Monoclinic TaNb2Os3Rh6 from first principles

This crystal was derived from TaRuRh2 (P4/mmm) by replacing Ru by Os, then replacing 66.7% of the Ta by Nb in an ordered pattern.

How was it computed?
Structure relaxed by r2SCAN in a DFT program. Relaxed separately: the hybrid HSE06, PBEsol and the machine-learned potential PET-OMAD-S.

Computing times, on virtual CPUs of a shared AMD EPYC server
Method | k-points | One run
r2SCAN | 7×7×5 | 2.6 min on 1 CPU
PBEsol | 7×7×5 | 1.7 min on 1 CPU
HSE06 | 7×7×5 | 5.8 min on 8 CPUs
PET-OMAD-S | n/a | under 1 s on 1 CPU
One run is the wall time to compute the 12-atom cell from scratch, at fixed geometry with those k-points, plus any analysis of its bands, orbitals and charges, which differs between methods.

HSE06 tends to make a metal's bands too wide and its moments too large, so a GGA is often nearer to measurement. The density of states is a broadened average over interpolated bands, and can be 20% or more from the value at the Fermi level itself.

Where are the atoms?
Monoclinic, C2/m (No. 12), with a = 9.545 Å, b = 5.458 Å, c = 6.718 Å, β = 90.8°
Os 2d (0, 1/2, 1/2), 4i (0.167, 0, 0.833)
Rh 8j (0.083, 0.250, 0.167), 4f (1/4, 1/4, 1/2)
Nb 4i (0.333, 0, 0.166)
Ta 2c (0, 0, 1/2)

What does the calculation predict?
Property | r2SCAN | HSE06 | PBEsol | PET-OMAD-S
Formation energy (eV/atom) | −0.416 | −0.518 | −0.392 | −0.377
Volume per atom (Å³) | 14.58 | 14.37 | 14.37 | 14.33
Bulk modulus (GPa) | n/a | n/a | 309 | 276
Density of states within 0.4 eV of E_F (states/eV per atom) | 0.66 | 0.49 | 0.69 | n/a
Shear modulus (GPa) | n/a | n/a | 173 | 159
Debye temperature from elasticity (K) | n/a | n/a | 463 | 443

It has no band gap in r2SCAN, and the states at the Fermi level are mainly Os d and Rh d. It has none in HSE06 either.

What is known of its stability?
At 0 K, r2SCAN finds no imaginary vibration at the zone centre.